Relaxed structures: B2BrI5

Hydrostatic pressure was applied to B2BrI5. The atoms and the lattice relaxed at each pressure.

B2BrI5 (Pm), relaxed in rVV10 (our DFT code):
{"group": "Pm", "cell": {"a": 6.858, "b": 7.073, "c": 6.893, "beta": 119.82}, "sites": [["B", "1a", 0.0031, 0, 0.0021], ["B", "1b", 0.6732, 0.5, 0.3315], ["Br", "1b", 0.9622, 0.5, 0.3496], ["I", "1a", 0.0211, 0, 0.7007], ["I", "1a", 0.3035, 0, 0.3208], ["I", "1a", 0.6833, 0, 0.9852], ["I", "1b", 0.3714, 0.5, 0.0127], ["I", "1b", 0.6482, 0.5, 0.6289]]}

B2BrI5 (Pm), relaxed in r2SCAN+D3(BJ) (our DFT code):
{"group": "Pm", "cell": {"a": 6.95, "b": 7.244, "c": 6.984, "beta": 119.82}, "sites": [["B", "1a", 0.0034, 0, 0.0018], ["B", "1b", 0.6722, 0.5, 0.3318], ["Br", "1b", 0.9544, 0.5, 0.3495], ["I", "1a", 0.0215, 0, 0.7074], ["I", "1a", 0.2972, 0, 0.3133], ["I", "1a", 0.6905, 0, 0.9849], ["I", "1b", 0.3778, 0.5, 0.0197], ["I", "1b", 0.6489, 0.5, 0.6231]]}

B2BrI5 (Pm), relaxed in PBEsol+D3(BJ) (GPAW):
{"group": "Pm", "cell": {"a": 6.667, "b": 6.777, "c": 6.701, "beta": 119.81}, "sites": [["B", "1a", 0.0029, 0, 0.002], ["B", "1b", 0.6741, 0.5, 0.3318], ["Br", "1b", 0.9676, 0.5, 0.3487], ["I", "1a", 0.0214, 0, 0.6952], ["I", "1a", 0.3085, 0, 0.3263], ["I", "1a", 0.6771, 0, 0.9843], ["I", "1b", 0.3656, 0.5, 0.0086], ["I", "1b", 0.6488, 0.5, 0.6347]]}

B2BrI5 (Pm), relaxed in optB88-vdW (SIESTA):
{"group": "Pm", "cell": {"a": 6.736, "b": 6.898, "c": 6.775, "beta": 119.68}, "sites": [["B", "1a", 0.0029, 0, 0.0028], ["B", "1b", 0.674, 0.5, 0.3307], ["Br", "1b", 0.9679, 0.5, 0.3435], ["I", "1a", 0.0172, 0, 0.6922], ["I", "1a", 0.3118, 0, 0.3261], ["I", "1a", 0.678, 0, 0.9901], ["I", "1b", 0.3616, 0.5, 0.009], ["I", "1b", 0.6525, 0.5, 0.6371]]}

B2BrI5 (Pm), at 2 GPa, relaxed in HSE06+D3 (VASP):
{"group": "Pm", "cell": {"a": 6.651, "b": 6.829, "c": 6.685, "beta": 119.69}, "sites": [["B", "1a", 0.0032, 0, 0.0027], ["B", "1b", 0.6734, 0.5, 0.3308], ["Br", "1b", 0.9643, 0.5, 0.3445], ["I", "1a", 0.0201, 0, 0.6969], ["I", "1a", 0.3074, 0, 0.3239], ["I", "1a", 0.6805, 0, 0.9875], ["I", "1b", 0.3654, 0.5, 0.0115], ["I", "1b", 0.6514, 0.5, 0.6338]]}

B2BrI5 (Pm), at 2 GPa, relaxed in rVV10 (our DFT code):
{"group": "Pm", "cell": {"a": 6.608, "b": 6.687, "c": 6.636, "beta": 119.71}, "sites": [["B", "1a", 0.0027, 0, 0.0025], ["B", "1b", 0.6749, 0.5, 0.3308], ["Br", "1b", 0.9713, 0.5, 0.3429], ["I", "1a", 0.0161, 0, 0.688], ["I", "1a", 0.3144, 0, 0.3293], ["I", "1a", 0.6755, 0, 0.991], ["I", "1b", 0.358, 0.5, 0.0064], ["I", "1b", 0.6529, 0.5, 0.6406]]}

B2BrI5 (Pm), at 2 GPa, relaxed in r2SCAN+D3(BJ) (our DFT code):
{"group": "Pm", "cell": {"a": 6.622, "b": 6.727, "c": 6.648, "beta": 119.72}, "sites": [["B", "1a", 0.0028, 0, 0.0022], ["B", "1b", 0.6743, 0.5, 0.331], ["Br", "1b", 0.9668, 0.5, 0.3427], ["I", "1a", 0.0162, 0, 0.6915], ["I", "1a", 0.3112, 0, 0.3252], ["I", "1a", 0.6793, 0, 0.9908], ["I", "1b", 0.3614, 0.5, 0.0101], ["I", "1b", 0.6539, 0.5, 0.6379]]}

B2BrI5 (Pm), at 2 GPa, relaxed in PBEsol+D3(BJ) (GPAW):
{"group": "Pm", "cell": {"a": 6.43, "b": 6.413, "c": 6.454, "beta": 119.73}, "sites": [["B", "1a", 0.0023, 0, 0.0025], ["B", "1b", 0.6762, 0.5, 0.331], ["Br", "1b", 0.977, 0.5, 0.3418], ["I", "1a", 0.0151, 0, 0.6819], ["I", "1a", 0.3199, 0, 0.3347], ["I", "1a", 0.6696, 0, 0.9911], ["I", "1b", 0.3519, 0.5, 0.0022], ["I", "1b", 0.6538, 0.5, 0.6464]]}

B2BrI5 (Pm), at 2 GPa, relaxed in optB88-vdW (SIESTA):
{"group": "Pm", "cell": {"a": 6.556, "b": 6.585, "c": 6.582, "beta": 119.67}, "sites": [["B", "1a", 0.0025, 0, 0.0026], ["B", "1b", 0.6756, 0.5, 0.3307], ["Br", "1b", 0.9754, 0.5, 0.3404], ["I", "1a", 0.0135, 0, 0.6823], ["I", "1a", 0.3194, 0, 0.3323], ["I", "1a", 0.6722, 0, 0.9935], ["I", "1b", 0.3523, 0.5, 0.0039], ["I", "1b", 0.6551, 0.5, 0.6458]]}

B2BrI5 (Pm), at 4 GPa, relaxed in HSE06+D3 (VASP):
{"group": "Pm", "cell": {"a": 6.462, "b": 6.522, "c": 6.49, "beta": 119.7}, "sites": [["B", "1a", 0.0026, 0, 0.0024], ["B", "1b", 0.6752, 0.5, 0.331], ["Br", "1b", 0.9726, 0.5, 0.3419], ["I", "1a", 0.0161, 0, 0.6865], ["I", "1a", 0.3157, 0, 0.3305], ["I", "1a", 0.6737, 0, 0.9905], ["I", "1b", 0.3561, 0.5, 0.006], ["I", "1b", 0.654, 0.5, 0.6427]]}

B2BrI5 (Pm), at 4 GPa, relaxed in rVV10 (our DFT code):
{"group": "Pm", "cell": {"a": 6.468, "b": 6.473, "c": 6.493, "beta": 119.68}, "sites": [["B", "1a", 0.0024, 0, 0.0024], ["B", "1b", 0.6761, 0.5, 0.3307], ["Br", "1b", 0.9771, 0.5, 0.3402], ["I", "1a", 0.0137, 0, 0.681], ["I", "1a", 0.32, 0, 0.334], ["I", "1a", 0.671, 0, 0.9933], ["I", "1b", 0.3507, 0.5, 0.003], ["I", "1b", 0.6548, 0.5, 0.6469]]}

B2BrI5 (Pm), at 4 GPa, relaxed in r2SCAN+D3(BJ) (our DFT code):
{"group": "Pm", "cell": {"a": 6.465, "b": 6.482, "c": 6.486, "beta": 119.69}, "sites": [["B", "1a", 0.0024, 0, 0.0023], ["B", "1b", 0.6757, 0.5, 0.3308], ["Br", "1b", 0.9736, 0.5, 0.3402], ["I", "1a", 0.0137, 0, 0.6837], ["I", "1a", 0.3175, 0, 0.331], ["I", "1a", 0.6737, 0, 0.9931], ["I", "1b", 0.3537, 0.5, 0.0056], ["I", "1b", 0.6556, 0.5, 0.6448]]}

B2BrI5 (Pm), at 4 GPa, relaxed in PBEsol+D3(BJ) (GPAW):
{"group": "Pm", "cell": {"a": 6.299, "b": 6.216, "c": 6.318, "beta": 119.71}, "sites": [["B", "1a", 0.002, 0, 0.0027], ["B", "1b", 0.6776, 0.5, 0.3305], ["Br", "1b", 0.9827, 0.5, 0.3387], ["I", "1a", 0.0124, 0, 0.6749], ["I", "1a", 0.3258, 0, 0.3396], ["I", "1a", 0.6652, 0, 0.9941], ["I", "1b", 0.3445, 0.5, 0.9987], ["I", "1b", 0.6556, 0.5, 0.6523]]}

B2BrI5 (Pm), at 4 GPa, relaxed in optB88-vdW (SIESTA):
{"group": "Pm", "cell": {"a": 6.439, "b": 6.399, "c": 6.458, "beta": 119.67}, "sites": [["B", "1a", 0.0022, 0, 0.0026], ["B", "1b", 0.6767, 0.5, 0.3304], ["Br", "1b", 0.9803, 0.5, 0.3381], ["I", "1a", 0.0114, 0, 0.6764], ["I", "1a", 0.3241, 0, 0.3366], ["I", "1a", 0.6685, 0, 0.9957], ["I", "1b", 0.3462, 0.5, 0.0007], ["I", "1b", 0.6566, 0.5, 0.651]]}

B2BrI5 (Pm), at 6 GPa, relaxed in HSE06+D3 (VASP):
{"group": "Pm", "cell": {"a": 6.338, "b": 6.327, "c": 6.364, "beta": 119.69}, "sites": [["B", "1a", 0.0023, 0, 0.0024], ["B", "1b", 0.6763, 0.5, 0.3308], ["Br", "1b", 0.9781, 0.5, 0.34], ["I", "1a", 0.0138, 0, 0.6802], ["I", "1a", 0.3211, 0, 0.3349], ["I", "1a", 0.6694, 0, 0.9926], ["I", "1b", 0.3497, 0.5, 0.0025], ["I", "1b", 0.6552, 0.5, 0.6481]]}

B2BrI5 (Pm), at 6 GPa, relaxed in rVV10 (our DFT code):
{"group": "Pm", "cell": {"a": 6.37, "b": 6.321, "c": 6.389, "beta": 119.68}, "sites": [["B", "1a", 0.0021, 0, 0.0026], ["B", "1b", 0.6772, 0.5, 0.3304], ["Br", "1b", 0.9815, 0.5, 0.3385], ["I", "1a", 0.0119, 0, 0.6763], ["I", "1a", 0.3238, 0, 0.3375], ["I", "1a", 0.6677, 0, 0.995], ["I", "1b", 0.3459, 0.5, 0.0003], ["I", "1b", 0.6559, 0.5, 0.6509]]}

B2BrI5 (Pm), at 6 GPa, relaxed in r2SCAN+D3(BJ) (our DFT code):
{"group": "Pm", "cell": {"a": 6.356, "b": 6.316, "c": 6.374, "beta": 119.69}, "sites": [["B", "1a", 0.002, 0, 0.0021], ["B", "1b", 0.6769, 0.5, 0.3309], ["Br", "1b", 0.9786, 0.5, 0.3388], ["I", "1a", 0.0121, 0, 0.6783], ["I", "1a", 0.3217, 0, 0.3349], ["I", "1a", 0.6697, 0, 0.9943], ["I", "1b", 0.3485, 0.5, 0.0028], ["I", "1b", 0.6565, 0.5, 0.6494]]}

B2BrI5 (Pm), at 6 GPa, relaxed in PBEsol+D3(BJ) (GPAW):
{"group": "Pm", "cell": {"a": 6.206, "b": 6.078, "c": 6.221, "beta": 119.71}, "sites": [["B", "1a", 0.0015, 0, 0.0029], ["B", "1b", 0.6789, 0.5, 0.3302], ["Br", "1b", 0.9872, 0.5, 0.3368], ["I", "1a", 0.0103, 0, 0.6701], ["I", "1a", 0.3295, 0, 0.3431], ["I", "1a", 0.6619, 0, 0.9959], ["I", "1b", 0.3396, 0.5, 0.9962], ["I", "1b", 0.6569, 0.5, 0.6564]]}

B2BrI5 (Pm), at 6 GPa, relaxed in optB88-vdW (SIESTA):
{"group": "Pm", "cell": {"a": 6.352, "b": 6.261, "c": 6.367, "beta": 119.7}, "sites": [["B", "1a", 0.0018, 0, 0.0022], ["B", "1b", 0.6778, 0.5, 0.3306], ["Br", "1b", 0.9843, 0.5, 0.3371], ["I", "1a", 0.0099, 0, 0.6719], ["I", "1a", 0.3273, 0, 0.3396], ["I", "1a", 0.6654, 0, 0.9966], ["I", "1b", 0.342, 0.5, 0.9986], ["I", "1b", 0.6575, 0.5, 0.6549]]}

B2BrI5 (Pm), at 8 GPa, relaxed in HSE06+D3 (VASP):
{"group": "Pm", "cell": {"a": 6.244, "b": 6.185, "c": 6.268, "beta": 119.71}, "sites": [["B", "1a", 0.0019, 0, 0.0021], ["B", "1b", 0.6775, 0.5, 0.3311], ["Br", "1b", 0.9825, 0.5, 0.3387], ["I", "1a", 0.012, 0, 0.6751], ["I", "1a", 0.3249, 0, 0.3381], ["I", "1a", 0.666, 0, 0.9938], ["I", "1b", 0.3451, 0.5, 0.0003], ["I", "1b", 0.6561, 0.5, 0.6523]]}

B2BrI5 (Pm), at 8 GPa, relaxed in rVV10 (our DFT code):
{"group": "Pm", "cell": {"a": 6.292, "b": 6.203, "c": 6.308, "beta": 119.68}, "sites": [["B", "1a", 0.0018, 0, 0.0026], ["B", "1b", 0.6781, 0.5, 0.3303], ["Br", "1b", 0.985, 0.5, 0.3373], ["I", "1a", 0.0105, 0, 0.6725], ["I", "1a", 0.3267, 0, 0.3402], ["I", "1a", 0.665, 0, 0.9961], ["I", "1b", 0.3421, 0.5, 0.9984], ["I", "1b", 0.6567, 0.5, 0.6541]]}

B2BrI5 (Pm), at 8 GPa, relaxed in r2SCAN+D3(BJ) (our DFT code):
{"group": "Pm", "cell": {"a": 6.271, "b": 6.19, "c": 6.286, "beta": 119.69}, "sites": [["B", "1a", 0.0018, 0, 0.0023], ["B", "1b", 0.6778, 0.5, 0.3306], ["Br", "1b", 0.9824, 0.5, 0.3374], ["I", "1a", 0.0108, 0, 0.6744], ["I", "1a", 0.325, 0, 0.3381], ["I", "1a", 0.6668, 0, 0.9956], ["I", "1b", 0.3443, 0.5, 0.0003], ["I", "1b", 0.6571, 0.5, 0.6528]]}

B2BrI5 (Pm), at 8 GPa, relaxed in PBEsol+D3(BJ) (GPAW):
{"group": "Pm", "cell": {"a": 6.134, "b": 5.97, "c": 6.144, "beta": 119.72}, "sites": [["B", "1a", 0.0011, 0, 0.0029], ["B", "1b", 0.68, 0.5, 0.3301], ["Br", "1b", 0.9908, 0.5, 0.3355], ["I", "1a", 0.0088, 0, 0.6663], ["I", "1a", 0.3324, 0, 0.3458], ["I", "1a", 0.6592, 0, 0.9971], ["I", "1b", 0.3358, 0.5, 0.9943], ["I", "1b", 0.6577, 0.5, 0.6596]]}

B2BrI5 (Pm), at 8 GPa, relaxed in optB88-vdW (SIESTA):
{"group": "Pm", "cell": {"a": 6.28, "b": 6.151, "c": 6.291, "beta": 119.69}, "sites": [["B", "1a", 0.0015, 0, 0.0023], ["B", "1b", 0.6786, 0.5, 0.3305], ["Br", "1b", 0.9875, 0.5, 0.3359], ["I", "1a", 0.0087, 0, 0.6685], ["I", "1a", 0.33, 0, 0.3422], ["I", "1a", 0.6629, 0, 0.9976], ["I", "1b", 0.3384, 0.5, 0.9967], ["I", "1b", 0.6583, 0.5, 0.6579]]}
